Relaxed structures: HfNiCuIn

In HfNiCuIn, one Hf atom in 8 was replaced by Sc or Ti. All runs used one cell of 32 atoms, in which the atoms and the lattice relaxed.

HfNiCuIn (F-43m), relaxed in PBEsol (VASP):
{"group": "F-43m", "cell": {"a": 6.247}, "sites": [["Cu", "4c", 0.25, 0.25, 0.25], ["Hf", "4a", 0, 0, 0], ["In", "4b", 0, 0, 0.5], ["Ni", "4d", 0.25, 0.25, 0.75]]}

Sc substituting for Hf in HfNiCuIn (F-43m), 1 in 8, relaxed in r2SCAN (VASP):
{"group": "F-43m", "cell": {"a": 12.566}, "sites": [["Cu", "16e", 0.1249, 0.1249, 0.3751], ["Cu", "16e", 0.1258, 0.1258, 0.8742], ["Hf", "4b", 0, 0, 0.5], ["Hf", "24g", 0, 0.25, 0.25], ["In", "4c", 0.25, 0.25, 0.25], ["In", "4d", 0.25, 0.25, 0.75], ["In", "24f", 0, 0, 0.2488], ["Ni", "16e", 0.1247, 0.1247, 0.6247], ["Ni", "16e", 0.1276, 0.1276, 0.1276], ["Sc", "4a", 0, 0, 0]]}

Sc substituting for Hf in HfNiCuIn (F-43m), 1 in 8, relaxed in PBEsol (VASP):
{"group": "F-43m", "cell": {"a": 12.497}, "sites": [["Cu", "16e", 0.1249, 0.1249, 0.3751], ["Cu", "16e", 0.1256, 0.1256, 0.8744], ["Hf", "4b", 0, 0, 0.5], ["Hf", "24g", 0, 0.25, 0.75], ["In", "4c", 0.25, 0.25, 0.25], ["In", "4d", 0.25, 0.25, 0.75], ["In", "24f", 0, 0, 0.2487], ["Ni", "16e", 0.1247, 0.1247, 0.6247], ["Ni", "16e", 0.1274, 0.1274, 0.1274], ["Sc", "4a", 0, 0, 0]]}

Ti substituting for Hf in HfNiCuIn (F-43m), 1 in 8, relaxed in r2SCAN (VASP):
{"group": "F-43m", "cell": {"a": 12.522}, "sites": [["Cu", "16e", 0.1223, 0.1223, 0.8777], ["Cu", "16e", 0.1249, 0.1249, 0.3751], ["Hf", "4b", 0, 0, 0.5], ["Hf", "24g", 0.0005, 0.25, 0.75], ["In", "4c", 0.25, 0.25, 0.25], ["In", "4d", 0.25, 0.25, 0.75], ["In", "24f", 0, 0, 0.2492], ["Ni", "16e", 0.123, 0.123, 0.123], ["Ni", "16e", 0.1249, 0.1249, 0.6249], ["Ti", "4a", 0, 0, 0]]}

Ti substituting for Hf in HfNiCuIn (F-43m), 1 in 8, relaxed in PBEsol (VASP):
{"group": "F-43m", "cell": {"a": 12.436}, "sites": [["Cu", "16e", 0.1223, 0.1223, 0.8777], ["Cu", "16e", 0.1249, 0.1249, 0.3751], ["Hf", "4b", 0, 0, 0.5], ["Hf", "24g", 0.0005, 0.25, 0.75], ["In", "4c", 0.25, 0.25, 0.25], ["In", "4d", 0.25, 0.25, 0.75], ["In", "24f", 0, 0, 0.2492], ["Ni", "16e", 0.123, 0.123, 0.123], ["Ni", "16e", 0.1249, 0.1249, 0.6249], ["Ti", "4a", 0, 0, 0]]}
